Relaxed structures: SnS2

In SnS2, one Sn atom in 8 was replaced by Be, Sc or Lu. All runs used one cell of 24 atoms, in which the atoms and the lattice relaxed.

SnS2 (P63mc), relaxed in rev-vdW-DF2 (CP2K):
{"group": "P6_3mc", "cell": {"a": 3.738, "c": 11.624}, "sites": [["S", "2a", 0, 0, 0.3715], ["S", "2b", "1/3", "2/3", 0.6283], ["Sn", "2b", "1/3", "2/3", 0.0002]]}

Be substituting for Sn in SnS2 (P63mc), 1 in 8, relaxed in r2SCAN+D3(BJ) (our DFT code):
24
Lattice="7.258 0.0076 -0.0482 -3.6224 6.2742 0 -0.0728 -0.042 12.1868" pbc="T T T"
Sn 3.55 2.12 0.006
Sn 1.8 5.151 0.006
S 1.39 2.894 1.151
S -0.073 6.232 1.379
S 4.869 3.682 1.639
S 3.812 5.513 1.639
S -0.039 2.069 4.649
S 3.58 2.08 4.622
S 1.78 5.198 4.622
S -1.829 5.219 4.681
Sn 1.789 1.035 6.135
Sn 5.415 1.035 6.077
Sn -0.021 4.169 6.135
Sn 3.608 4.174 6.096
S -0.028 -0.01 7.61
S 3.631 0.005 7.587
S -1.834 3.118 7.61
S 1.801 3.131 7.589
S 1.78 1.07 10.552
S 0.005 4.144 10.552
S 3.532 4.131 10.606
S 5.695 1.196 11.237
Be 0.289 2.259 11.551
Sn -1.816 5.226 11.853

Be substituting for Sn in SnS2 (P63mc), 1 in 8, relaxed in rVV10 (our DFT code):
24
Lattice="7.4019 0.0066 -0.0402 -3.6953 6.4004 0 -0.0618 -0.0357 12.0304" pbc="T T T"
Sn 3.616 2.159 0.02
Sn 1.83 5.253 0.02
S 1.387 2.934 1.166
S -0.092 6.347 1.407
S 4.957 3.758 1.679
S 3.885 5.615 1.679
S -0.027 2.118 4.543
S 3.658 2.13 4.517
S 1.826 5.303 4.517
S -1.838 5.339 4.589
Sn 5.536 1.063 5.996
Sn 3.695 4.267 6.023
Sn 1.839 1.064 6.07
Sn -0.006 4.261 6.07
S 3.729 0.019 7.55
S -0.021 -0.004 7.563
S -1.862 3.184 7.563
S 1.851 3.202 7.55
S 1.803 1.113 10.371
S 0.018 4.205 10.371
S 3.606 4.216 10.418
S 5.83 1.233 11.064
Be 0.297 2.305 11.395
Sn -1.847 5.334 11.663

Be substituting for Sn in SnS2 (P63mc), 1 in 8, relaxed in r2SCAN+rVV10 (our DFT code):
24
Lattice="7.2621 0.0077 -0.0516 -3.6244 6.2776 0 -0.0784 -0.0453 12.2129" pbc="T T T"
Sn 3.553 2.123 0.005
Sn 1.803 5.155 0.005
S 1.393 2.897 1.153
S -0.07 6.237 1.381
S 4.875 3.685 1.638
S 3.817 5.519 1.638
S 3.577 2.078 4.63
S 1.776 5.197 4.63
S -0.044 2.067 4.66
S -1.835 5.218 4.691
Sn 1.785 1.033 6.147
Sn 5.413 1.033 6.086
Sn -0.025 4.168 6.147
Sn 3.605 4.174 6.106
S -0.032 -0.012 7.624
S 3.63 0.003 7.6
S -1.839 3.117 7.624
S 1.798 3.131 7.602
S 1.778 1.068 10.574
S 0.001 4.145 10.574
S 3.53 4.131 10.627
S 5.692 1.194 11.256
Be 0.285 2.257 11.576
Sn -1.821 5.226 11.879

Be substituting for Sn in SnS2 (P63mc), 1 in 8, relaxed in HSE06+D3(BJ) (VASP):
24
Lattice="7.1798 0.009 -0.0493 -3.5821 6.2044 0 -0.077 -0.0445 11.7232" pbc="T T T"
Sn 3.513 2.099 0.012
Sn 1.783 5.095 0.012
S 1.37 2.859 1.159
S -0.074 6.162 1.373
S 4.825 3.647 1.612
S 3.78 5.458 1.612
S -0.044 2.043 4.421
S 3.532 2.057 4.394
S 1.756 5.133 4.394
S -1.802 5.164 4.47
Sn 5.353 1.022 5.832
Sn 1.766 1.024 5.907
Sn -0.021 4.12 5.907
Sn 3.568 4.128 5.862
S 3.599 0.01 7.345
S 1.781 3.097 7.346
S -0.035 -0.01 7.367
S -1.817 3.077 7.367
S 1.754 1.068 10.104
S 0.01 4.088 10.104
S 3.487 4.082 10.154
S 5.62 1.177 10.767
Be 0.273 2.226 11.111
Sn -1.796 5.168 11.375

Sc substituting for Sn in SnS2 (P63mc), 1 in 8, relaxed in r2SCAN+D3(BJ) (our DFT code):
{"group": "P3m1", "cell": {"a": 7.365, "c": 11.475}, "sites": [["S", "1a", 0, 0, 0.3731], ["S", "1b", "1/3", "2/3", 0.1272], ["S", "1b", "1/3", "2/3", 0.6259], ["S", "1c", "2/3", "1/3", 0.8736], ["S", "3d", 0.1679, 0.3358, 0.8758], ["S", "3d", 0.3326, 0.1663, 0.6264], ["S", "3d", 0.3355, 0.1677, 0.125], ["S", "3d", 0.5004, 0.0009, 0.3731], ["Sc", "1a", 0, 0, 0.0003], ["Sn", "1c", "2/3", "1/3", 0.5], ["Sn", "3d", 0.1668, 0.3335, 0.4993], ["Sn", "3d", 0.5001, 0.0002, 0.0003]]}

Sc substituting for Sn in SnS2 (P63mc), 1 in 8, relaxed in rVV10 (our DFT code):
{"group": "P3m1", "cell": {"a": 7.518, "c": 11.375}, "sites": [["S", "1a", 0, 0, 0.3694], ["S", "1b", "1/3", "2/3", 0.131], ["S", "1b", "1/3", "2/3", 0.6297], ["S", "1c", "2/3", "1/3", 0.8702], ["S", "3d", 0.1664, 0.3327, 0.8733], ["S", "3d", 0.3326, 0.1663, 0.6301], ["S", "3d", 0.3334, 0.1667, 0.1281], ["S", "3d", 0.5005, 0.001, 0.369], ["Sc", "1a", 0, 0, 0.001], ["Sn", "1c", "2/3", "1/3", 0.4996], ["Sn", "3d", 0.1669, 0.3338, 0.499], ["Sn", "3d", 0.5, 0, 0.0002]]}

Sc substituting for Sn in SnS2 (P63mc), 1 in 8, relaxed in r2SCAN+rVV10 (our DFT code):
{"group": "P3m1", "cell": {"a": 7.37, "c": 11.496}, "sites": [["S", "1a", 0, 0, 0.3732], ["S", "1b", "1/3", "2/3", 0.1272], ["S", "1b", "1/3", "2/3", 0.6259], ["S", "1c", "2/3", "1/3", 0.8738], ["S", "3d", 0.1679, 0.3358, 0.8759], ["S", "3d", 0.3327, 0.1663, 0.6263], ["S", "3d", 0.3355, 0.1678, 0.125], ["S", "3d", 0.5004, 0.0008, 0.3731], ["Sc", "1a", 0, 0, 0.0002], ["Sn", "1c", "2/3", "1/3", 0.4999], ["Sn", "3d", 0.1668, 0.3335, 0.4993], ["Sn", "3d", 0.5001, 0.0002, 0.0003]]}

Sc substituting for Sn in SnS2 (P63mc), 1 in 8, relaxed in HSE06+D3(BJ) (VASP):
{"group": "P3m1", "cell": {"a": 7.283, "c": 11.073}, "sites": [["S", "1a", 0, 0, 0.3695], ["S", "1b", "1/3", "2/3", 0.1309], ["S", "1b", "1/3", "2/3", 0.6293], ["S", "1c", "2/3", "1/3", 0.8702], ["S", "3d", 0.1681, 0.3361, 0.8716], ["S", "3d", 0.3324, 0.1662, 0.6301], ["S", "3d", 0.3365, 0.1683, 0.1294], ["S", "3d", 0.5005, 0.001, 0.3694], ["Sc", "1a", 0, 0, 0.0005], ["Sn", "1c", "2/3", "1/3", 0.5], ["Sn", "3d", 0.1668, 0.3337, 0.4991], ["Sn", "3d", 0.5001, 0.0001, 0.0002]]}

Lu substituting for Sn in SnS2 (P63mc), 1 in 8, relaxed in r2SCAN+D3(BJ) (our DFT code):
{"group": "P3m1", "cell": {"a": 7.4, "c": 11.515}, "sites": [["Lu", "1a", 0, 0, 0.0013], ["S", "1a", 0, 0, 0.3741], ["S", "1b", "1/3", "2/3", 0.1266], ["S", "1b", "1/3", "2/3", 0.6246], ["S", "1c", "2/3", "1/3", 0.8743], ["S", "3d", 0.1715, 0.343, 0.8742], ["S", "3d", 0.3333, 0.1666, 0.6252], ["S", "3d", 0.344, 0.172, 0.1272], ["S", "3d", 0.5001, 0.0003, 0.3738], ["Sn", "1c", "2/3", "1/3", 0.4992], ["Sn", "3d", 0.1666, 0.3332, 0.4993], ["Sn", "3d", 0.5002, 0.0003, 0.0003]]}

Lu substituting for Sn in SnS2 (P63mc), 1 in 8, relaxed in rVV10 (our DFT code):
{"group": "P3m1", "cell": {"a": 7.559, "c": 11.384}, "sites": [["Lu", "1a", 0, 0, 0.0025], ["S", "1a", 0, 0, 0.3699], ["S", "1b", "1/3", "2/3", 0.1308], ["S", "1b", "1/3", "2/3", 0.6285], ["S", "1c", "2/3", "1/3", 0.8703], ["S", "3d", 0.1703, 0.3406, 0.8713], ["S", "3d", 0.3334, 0.1667, 0.6292], ["S", "3d", 0.3428, 0.1714, 0.1309], ["S", "3d", 0.5002, 0.0004, 0.3693], ["Sn", "1c", "2/3", "1/3", 0.4986], ["Sn", "3d", 0.1668, 0.3335, 0.4989], ["Sn", "3d", 0.5001, 0.0002, 0.0002]]}

Lu substituting for Sn in SnS2 (P63mc), 1 in 8, relaxed in r2SCAN+rVV10 (our DFT code):
{"group": "P3m1", "cell": {"a": 7.403, "c": 11.526}, "sites": [["Lu", "1a", 0, 0, 0.0012], ["S", "1a", 0, 0, 0.3739], ["S", "1b", "1/3", "2/3", 0.1267], ["S", "1b", "1/3", "2/3", 0.6247], ["S", "1c", "2/3", "1/3", 0.8743], ["S", "3d", 0.1715, 0.343, 0.8741], ["S", "3d", 0.3332, 0.1666, 0.6253], ["S", "3d", 0.3438, 0.1719, 0.1273], ["S", "3d", 0.5001, 0.0003, 0.3736], ["Sn", "1c", "2/3", "1/3", 0.4992], ["Sn", "3d", 0.1666, 0.3332, 0.4993], ["Sn", "3d", 0.5001, 0.0003, 0.0004]]}

Lu substituting for Sn in SnS2 (P63mc), 1 in 8, relaxed in HSE06+D3(BJ) (VASP):
{"group": "P3m1", "cell": {"a": 7.327, "c": 11.084}, "sites": [["Lu", "1a", 0, 0, 0.0023], ["S", "1a", 0, 0, 0.3701], ["S", "1b", "1/3", "2/3", 0.1307], ["S", "1b", "1/3", "2/3", 0.6279], ["S", "1c", "2/3", "1/3", 0.8705], ["S", "3d", 0.1723, 0.3446, 0.8697], ["S", "3d", 0.3332, 0.1666, 0.6288], ["S", "3d", 0.3467, 0.1733, 0.1324], ["S", "3d", 0.5001, 0.0002, 0.3698], ["Sn", "1c", "2/3", "1/3", 0.4988], ["Sn", "3d", 0.1666, 0.3333, 0.499], ["Sn", "3d", 0.5002, 0.0003, 0.0002]]}

Lu substituting for Sn in SnS2 (P63mc), 1 in 8, relaxed in rev-vdW-DF2 (CP2K):
{"group": "P3m1", "cell": {"a": 7.538, "c": 11.299}, "sites": [["Lu", "1a", 0, 0, 0.9951], ["S", "1a", 0, 0, 0.3694], ["S", "1b", "1/3", "2/3", 0.1327], ["S", "1b", "1/3", "2/3", 0.6308], ["S", "1c", "2/3", "1/3", 0.87], ["S", "3d", 0.171, 0.3421, 0.8698], ["S", "3d", 0.3334, 0.1667, 0.6313], ["S", "3d", 0.3372, 0.1686, 0.1305], ["S", "3d", 0.5004, 0.0007, 0.3686], ["Sn", "1c", "2/3", "1/3", 0.4994], ["Sn", "3d", 0.1668, 0.3337, 0.4996], ["Sn", "3d", 0.5002, 0.0005, 0.0011]]}
